Relaxed structures: AgCuS

In AgCuS, every Ag atom was replaced by Li, Na, K or Au. Each began in the structure of AgCuS, and the atoms and the lattice relaxed within its symmetry.

AgCuS (Cmcm), relaxed in r2SCAN (VASP):
{"group": "Cmcm", "cell": {"a": 3.935, "b": 6.767, "c": 8.263}, "sites": [["Ag", "4a", 0, 0, 0], ["Cu", "4c", 0, 0.4714, 0.75], ["S", "4c", 0, 0.1918, 0.25]]}

LiCuS (Cmcm), relaxed in r2SCAN (VASP):
{"group": "Cmcm", "cell": {"a": 3.851, "b": 6.669, "c": 6.845}, "sites": [["Cu", "4c", 0, 0.3335, 0.75], ["Li", "4a", 0, 0, 0], ["S", "4c", 0, 0.3332, 0.25]]}

LiCuS (started in Cmcm), relaxed in PBEsol (VASP):
{"group": "P6_3/mmc", "cell": {"a": 3.833, "c": 6.759}, "sites": [["Cu", "2d", "1/3", "2/3", 0.75], ["Li", "2a", 0, 0, 0], ["S", "2c", "1/3", "2/3", 0.25]]}

NaCuS (P63/mmc), relaxed in PBEsol (VASP):
{"group": "P6_3/mmc", "cell": {"a": 3.872, "c": 8.122}, "sites": [["Cu", "2d", "1/3", "2/3", 0.75], ["Na", "2a", 0, 0, 0], ["S", "2c", "1/3", "2/3", 0.25]]}

AuCuS (Cmcm), held on the lattice of AgCuS, relaxed in r2SCAN (VASP):
{"group": "Cmcm", "cell": {"a": 3.936, "b": 6.767, "c": 8.264}, "sites": [["Au", "4a", 0, 0, 0], ["Cu", "4c", 0, 0.498, 0.75], ["S", "4c", 0, 0.1673, 0.25]]}

AuCuS (Cmcm), held on the lattice of AgCuS, relaxed in PBEsol (VASP):
{"group": "Cmcm", "cell": {"a": 3.906, "b": 6.727, "c": 8.05}, "sites": [["Au", "4a", 0, 0, 0], ["Cu", "4c", 0, 0.489, 0.75], ["S", "4c", 0, 0.1773, 0.25]]}
